Computed properties of Mg2Zn3S2Te3 (R3m)

The starting structure is that of ZnTe (F-43m), with 2/5 of the Zn replaced by Mg and 2/5 of the Te replaced by S in one ordered arrangement.

Method
Structure relaxed by HSE06 in the program VASP. Also run on that structure: PBEsol+U (VASP; U = 5 eV on Zn d). Relaxed separately: r2SCAN (VASP).

Computing times, on virtual CPUs of a shared Intel Xeon server
Method | k-points | One run
HSE06 (VASP) | 3×3×3 | 4.2 min on 6 CPUs
r2SCAN (VASP) | 7×7×7 | 5.7 min on 4 CPUs
PBEsol+U (VASP) | 7×7×7 | 4.7 min on 1 CPU
r2SCAN-L (VASP) | 7×7×7 | 16 min on 4 CPUs
MS-B86bl (VASP) | 7×7×7 | 5.3 min on 4 CPUs
One run is the wall time to compute the 10-atom cell from scratch, at fixed geometry with those k-points, plus any analysis of its bands, orbitals and charges, which differs between methods. Semilocal runs correct the energies, forces and stresses of HSE06 (VASP) for a coarse k-mesh, and a single run's time leaves them out.

Spin-orbit coupling is left out of the properties listed below, though the crystal holds Te. The formation energy's elemental references include the S8 molecule. The HSE06 k-mesh is coarse, which can put its gap about 0.1 eV off.

Properties
Property | Method and value
Band gap (eV) | HSE06 gives 1.63, r2SCAN gives 1.12, PBEsol+U gives 0.76
Formation energy (eV/atom) | HSE06 gives −0.869, r2SCAN gives −0.879
Volume per atom (Å³) | HSE06 gives 26.67, r2SCAN gives 26.44
Harmonic-mean electron mass (m_e) | r2SCAN gives 0.231
Harmonic-mean hole mass (m_e) | r2SCAN gives 0.33

In HSE06 the gap is direct; the valence edge is mainly Te p; the conduction edge is mainly Zn s and S s.

Stability
At 0 K, PBEsol in the program VASP finds no imaginary vibration at the zone centre.

Structure
The crystal is trigonal (R3m). Its primitive cell in fractional coordinates:
a, b, c = 4.214, 4.214, 17.517 Å; α, β, γ = 90°, 96.91°, 120°
Mg 0.8005 0.9002 0.7007
Mg 0.3948 0.6974 0.0922
S 0.2968 0.1484 0.4452
S 0.7027 0.3513 0.054
Zn 0.6125 0.3063 0.9188
Zn 0.987 0.4935 0.4805
Zn 0.2066 0.1033 0.3099
Te 0.9078 0.9539 0.8617
Te 0.0891 0.5446 0.6337
Te 0.5022 0.7511 0.2533